Relaxed structures: HgZn3STe3

One point defect at a time was put into HgZn3STe3: Zn vacancy (next to 3 S and 1 Te); Zn-on-Te antisite (next to 4 Zn); Te vacancy (next to 3 Hg and 1 Zn). The perfect cell has 32 atoms. Its lattice was held, and the atoms relaxed.

HgZn3STe3 (P3m1), relaxed in r2SCAN:
{"group": "P3m1", "cell": {"a": 4.27, "c": 14.118}, "sites": [["Hg", "1b", "1/3", "2/3", 0.4874], ["S", "1c", "2/3", "1/3", 0.0592], ["Te", "1b", "1/3", "2/3", 0.2907], ["Te", "1b", "1/3", "2/3", 0.8292], ["Te", "1c", "2/3", "1/3", 0.5782], ["Zn", "1b", "1/3", "2/3", 0.0164], ["Zn", "1c", "2/3", "1/3", 0.2245], ["Zn", "1c", "2/3", "1/3", 0.7644]]}

A neutral Zn vacancy (next to 3 S and 1 Te) in HgZn3STe3 (P3m1), 32-atom cell, relaxed in r2SCAN:
{"group": "P3m1", "cell": {"a": 8.54, "c": 14.118}, "sites": [["Hg", "1a", 0, 0, 0.5287], ["Hg", "3d", 0.001, 0.5005, 0.5131], ["S", "1c", "2/3", "1/3", 0.9443], ["S", "3d", 0.1776, 0.3551, 0.9415], ["Te", "1a", 0, 0, 0.1531], ["Te", "1a", 0, 0, 0.7207], ["Te", "1c", "2/3", "1/3", 0.4175], ["Te", "3d", 0.0036, 0.5018, 0.1716], ["Te", "3d", 0.1627, 0.3253, 0.4213], ["Te", "3d", 0.5012, 0.0024, 0.7073], ["Zn", "1c", "2/3", "1/3", 0.2271], ["Zn", "1c", "2/3", "1/3", 0.7839], ["Zn", "3d", 0.0253, 0.5127, 0.9791], ["Zn", "3d", 0.1587, 0.3174, 0.2309], ["Zn", "3d", 0.1716, 0.3433, 0.7826]]}

A neutral Zn vacancy (next to 3 S and 1 Te) in HgZn3STe3 (P3m1), 32-atom cell, relaxed in PBEsol:
{"group": "P3m1", "cell": {"a": 8.47, "c": 14.006}, "sites": [["Hg", "1a", 0, 0, 0.5283], ["Hg", "3d", 0.0015, 0.5008, 0.5126], ["S", "1c", "2/3", "1/3", 0.9454], ["S", "3d", 0.1761, 0.3521, 0.943], ["Te", "1a", 0, 0, 0.1496], ["Te", "1a", 0, 0, 0.7207], ["Te", "1c", "2/3", "1/3", 0.4178], ["Te", "3d", 0.0039, 0.5019, 0.1716], ["Te", "3d", 0.1622, 0.3244, 0.421], ["Te", "3d", 0.5011, 0.0021, 0.7074], ["Zn", "1c", "2/3", "1/3", 0.2277], ["Zn", "1c", "2/3", "1/3", 0.7838], ["Zn", "3d", 0.0242, 0.5121, 0.9788], ["Zn", "3d", 0.1579, 0.3159, 0.2308], ["Zn", "3d", 0.1715, 0.343, 0.783]]}

A neutral Zn-on-Te antisite (next to 4 Zn) in HgZn3STe3 (P3m1), 32-atom cell, relaxed in r2SCAN:
{"group": "P3m1", "cell": {"a": 8.54, "c": 14.118}, "sites": [["Hg", "1a", 0, 0, 0.5031], ["Hg", "3d", 0.5002, 0.0004, 0.5147], ["S", "1c", "2/3", "1/3", 0.9405], ["S", "3d", 0.1632, 0.3264, 0.9428], ["Te", "1a", 0, 0, 0.7053], ["Te", "1c", "2/3", "1/3", 0.4232], ["Te", "3d", 0.0002, 0.5001, 0.1712], ["Te", "3d", 0.0007, 0.5003, 0.7119], ["Te", "3d", 0.17, 0.3399, 0.4191], ["Zn", "1a", 0, 0, 0.208], ["Zn", "1a", 0, 0, 0.9501], ["Zn", "1c", "2/3", "1/3", 0.2362], ["Zn", "1c", "2/3", "1/3", 0.7752], ["Zn", "3d", 0.164, 0.328, 0.2315], ["Zn", "3d", 0.1654, 0.3308, 0.7762], ["Zn", "3d", 0.5045, 0.0091, 0.9853]]}

A neutral Zn-on-Te antisite (next to 4 Zn) in HgZn3STe3 (P3m1), 32-atom cell, relaxed in PBEsol:
{"group": "P3m1", "cell": {"a": 8.47, "c": 14.006}, "sites": [["Hg", "1a", 0, 0, 0.5023], ["Hg", "3d", 0.5005, 0.001, 0.5151], ["S", "1c", "2/3", "1/3", 0.941], ["S", "3d", 0.1637, 0.3274, 0.9433], ["Te", "1a", 0, 0, 0.7045], ["Te", "1c", "2/3", "1/3", 0.4233], ["Te", "3d", 0.0002, 0.5001, 0.1711], ["Te", "3d", 0.0007, 0.5003, 0.7119], ["Te", "3d", 0.1705, 0.3411, 0.4192], ["Zn", "1a", 0, 0, 0.2102], ["Zn", "1a", 0, 0, 0.9493], ["Zn", "1c", "2/3", "1/3", 0.2361], ["Zn", "1c", "2/3", "1/3", 0.7754], ["Zn", "3d", 0.1645, 0.3289, 0.2317], ["Zn", "3d", 0.1652, 0.3304, 0.7762], ["Zn", "3d", 0.5041, 0.0082, 0.9843]]}

A neutral Te vacancy (next to 3 Hg and 1 Zn) in HgZn3STe3 (P3m1), 32-atom cell, relaxed in r2SCAN:
{"group": "P3m1", "cell": {"a": 8.54, "c": 14.118}, "sites": [["Hg", "1b", "1/3", "2/3", 0.4989], ["Hg", "3d", 0.2367, 0.1184, 0.5036], ["S", "1a", 0, 0, 0.9498], ["S", "3d", 0.5001, 0.0003, 0.9399], ["Te", "1b", "1/3", "2/3", 0.1742], ["Te", "1b", "1/3", "2/3", 0.7046], ["Te", "3d", 0.328, 0.164, 0.7084], ["Te", "3d", 0.3456, 0.1728, 0.1748], ["Te", "3d", 0.5103, 0.0206, 0.4344], ["Zn", "1a", 0, 0, 0.186], ["Zn", "1a", 0, 0, 0.7829], ["Zn", "1b", "1/3", "2/3", 0.9835], ["Zn", "3d", 0.0019, 0.501, 0.7714], ["Zn", "3d", 0.009, 0.5045, 0.2497], ["Zn", "3d", 0.3406, 0.1703, 0.9839]]}

A neutral Te vacancy (next to 3 Hg and 1 Zn) in HgZn3STe3 (P3m1), 32-atom cell, relaxed in PBEsol:
{"group": "P3m1", "cell": {"a": 8.47, "c": 14.006}, "sites": [["Hg", "1b", "1/3", "2/3", 0.4964], ["Hg", "3d", 0.2368, 0.1184, 0.5048], ["S", "1a", 0, 0, 0.951], ["S", "3d", 0.0003, 0.5001, 0.9396], ["Te", "1b", "1/3", "2/3", 0.1744], ["Te", "1b", "1/3", "2/3", 0.7024], ["Te", "3d", 0.3276, 0.1638, 0.7083], ["Te", "3d", 0.3473, 0.1737, 0.1745], ["Te", "3d", 0.5118, 0.0236, 0.4354], ["Zn", "1a", 0, 0, 0.1841], ["Zn", "1a", 0, 0, 0.7839], ["Zn", "1b", "1/3", "2/3", 0.9831], ["Zn", "3d", 0.003, 0.5015, 0.771], ["Zn", "3d", 0.0088, 0.5044, 0.2504], ["Zn", "3d", 0.341, 0.1705, 0.9834]]}
